Crystal record: Y2Zr2PbSb (Imma)

This crystal was modelled from YZrBi (P4/nmm) by replacing Bi by Pb, then replacing 50% of the Pb by Sb in an ordered pattern.

The geometry is from r2SCAN (our DFT code, 500 eV cutoff) under symmetry constraints. Values from the hybrid HSE06 (our DFT code), PBEsol (our DFT code) and the machine-learned potential PET-MAD-S 1.6 follow a separate relaxation.

Computing times, on virtual CPUs of a shared Intel Xeon server
Method | k-points | One run
r2SCAN (our DFT code) | 5×5×5 | 2.1 min on 2 CPUs
PBEsol (our DFT code) | 5×5×5 | 3 min on 1 CPU
r2SCAN+SOC (our DFT code) | 5×5×5 | 4.2 min on 4 CPUs
HSE06 (our DFT code) | 5×5×5 | 2.9 min on 8 CPUs
HSE12s (our DFT code) | 5×5×5 | 3.4 min on 8 CPUs
PET-MAD-S 1.6 | n/a | under 1 s on 1 CPU
One run is the wall time to compute the 12-atom cell from scratch, at fixed geometry with those k-points, plus any analysis of its bands, orbitals and charges, which differs between methods.

HSE06 tends to make a metal's bands too wide and its moments too large, so a GGA is often nearer to measurement. The density of states is a broadened average over interpolated bands, and can be 20% or more from the value at the Fermi level itself.

The crystal is orthorhombic (Imma). Its primitive cell in extended XYZ format, in Å:
12
Lattice="-4.3697 4.3697 0 -4.3684 -4.3684 0 4.369 -0.0006 8.2456" pbc="T T T"
Y -6.554 0.001 2.817
Y -2.185 0 2.842
Y 0 2.185 5.403
Y 0 -2.185 5.429
Zr -4.368 -4.368 0
Zr -4.369 0 0
Zr -2.185 -2.185 0
Zr -6.553 -2.183 0
Pb 2.185 0 6.009
Pb -4.369 2.185 2.237
Sb -2.185 0 6.067
Sb -4.369 -2.184 2.179

Property | r2SCAN | HSE06 | PBEsol | PET-MAD-S 1.6
Formation energy (eV/atom) | −0.779 | −0.781 | −0.691 | −0.774
Volume per atom (Å³) | 26.23 | 26.06 | 25.29 | 26.35
Bulk modulus (GPa) | n/a | n/a | n/a | 65
Density of states within 0.4 eV of E_F (states/eV per atom) | 0.73 | 0.60 | 0.84 | n/a

It has no band gap in r2SCAN, and the states at the Fermi level are mainly Y d and Zr d. It has none in HSE06 or HSE12s either. GAM in the program VASP disagrees on the formation energy, giving −0.359 eV/atom.

At 0 K, r2SCAN finds no imaginary vibration at the zone centre.